Relaxed structures: YRh6Si4

One point defect at a time was put into YRh6Si4: Si vacancy (9-fold site); Rh vacancy (4-fold site). The perfect cell has 33 atoms. Its lattice was held, and the atoms relaxed.

YRh6Si4 (P-6m2), relaxed in r2SCAN:
{"group": "P-6m2", "cell": {"a": 6.961, "c": 3.767}, "sites": [["Rh", "3j", 0.5328, 0.0655, 0], ["Rh", "3k", 0.1987, 0.3973, 0.5], ["Si", "1c", "1/3", "2/3", 0], ["Si", "3k", 0.4011, 0.2005, 0.5], ["Y", "1a", 0, 0, 0]]}

YRh6Si4 (P-6m2), relaxed in PBEsol:
{"group": "P-6m2", "cell": {"a": 6.939, "c": 3.746}, "sites": [["Rh", "3j", 0.533, 0.0659, 0], ["Rh", "3k", 0.1988, 0.3976, 0.5], ["Si", "1c", "1/3", "2/3", 0], ["Si", "3k", 0.3995, 0.1998, 0.5], ["Y", "1a", 0, 0, 0]]}

A neutral Si vacancy (9-fold site) in YRh6Si4 (P-6m2), 33-atom cell, relaxed in r2SCAN:
{"group": "R32", "cell": {"a": 12.056, "c": 11.302}, "sites": [["Rh", "9d", 0, 0.8655, 0], ["Rh", "9e", 0, 0.2019, 0.5], ["Rh", "18f", 0.0005, 0.8661, 0.3412], ["Rh", "18f", 0.0015, 0.199, 0.8326], ["Si", "6c", 0, 0, 0.1724], ["Si", "9d", 0, 0.4659, 0], ["Si", "18f", 0.0006, 0.4659, 0.3315], ["Y", "9e", 0, 0.6624, 0.5]]}

A neutral Si vacancy (9-fold site) in YRh6Si4 (P-6m2), 33-atom cell, relaxed in PBEsol:
{"group": "R32", "cell": {"a": 12.018, "c": 11.238}, "sites": [["Rh", "9d", 0, 0.2018, 0], ["Rh", "9e", 0, 0.8658, 0.5], ["Rh", "18f", 0.0004, 0.8668, 0.8425], ["Rh", "18f", 0.0014, 0.199, 0.3325], ["Si", "6c", 0, 0, 0.3271], ["Si", "9e", 0, 0.467, 0.5], ["Si", "18f", 0.0006, 0.4667, 0.8315], ["Y", "9d", 0, 0.6622, 0]]}

A neutral Rh vacancy (4-fold site) in YRh6Si4 (P-6m2), 33-atom cell, relaxed in r2SCAN:
32
Lattice="6.9607 0 3.7674 -3.4804 6.0281 3.7674 -3.4804 -6.0281 3.7674" pbc="T T T"
Rh -2.089 2.839 3.742
Rh -1.4 -3.193 3.785
Si -3.5 -1.996 3.802
Si 3.479 -2.009 3.767
Y 0.018 -0.01 3.767
Rh -3.503 0.39 3.793
Rh 3.481 0.385 3.77
Y -3.468 5.994 3.779
Si -1.384 -4.809 5.644
Rh -3.49 -3.597 5.642
Si -2.082 1.194 5.645
Rh -0.009 2.395 5.633
Si 3.444 3.507 5.643
Rh -1.396 4.842 5.624
Rh 1.444 4.837 5.626
Si 1.395 -4.824 5.651
Rh 3.494 -3.669 5.676
Si -0.008 -2.425 5.659
Rh -2.11 -1.207 5.66
Rh 2.07 -1.212 5.678
Rh 4.882 -1.19 5.669
Si 2.081 1.192 5.651
Si 4.886 1.206 5.657
Si -4.796 1.291 5.66
Si -3.472 3.63 5.651
Rh -1.416 -3.219 7.517
Si -3.502 -1.999 7.5
Y 0.036 0.006 7.523
Rh -3.503 0.395 7.515
Rh -2.073 2.821 7.532
Rh 2.068 2.825 7.535
Rh 1.386 -3.192 7.555

A neutral Rh vacancy (4-fold site) in YRh6Si4 (P-6m2), 33-atom cell, relaxed in PBEsol:
32
Lattice="6.9389 0 3.7462 -3.4694 6.0092 3.7462 -3.4694 -6.0092 3.7462" pbc="T T T"
Y 0.015 -0.009 3.746
Rh 3.47 0.386 3.749
Rh -2.084 2.825 3.727
Rh -1.396 -3.187 3.761
Si -3.495 -1.987 3.788
Y -3.462 5.979 3.76
Si -1.389 -4.799 5.614
Si 1.398 -4.813 5.619
Rh 3.483 -3.654 5.644
Rh -3.478 -3.588 5.612
Si -0.008 -2.407 5.625
Rh -2.101 -1.203 5.626
Rh 2.065 -1.208 5.644
Rh 4.863 -1.19 5.639
Si -2.067 1.186 5.614
Si 2.069 1.188 5.618
Si 4.878 1.197 5.625
Si -4.795 1.259 5.626
Rh -0.007 2.392 5.6
Si 3.451 3.523 5.612
Si -3.463 3.624 5.62
Rh -1.391 4.825 5.595
Rh 1.437 4.82 5.594
Rh -1.407 -3.207 7.478
Rh 1.381 -3.186 7.508
Si -3.496 -1.989 7.451
Y 0.03 0.009 7.479
Rh -3.489 0.397 7.477
Rh 3.45 0.392 7.512
Rh -2.069 2.811 7.489
Rh 2.067 2.813 7.492
Si 0.001 4.005 7.492
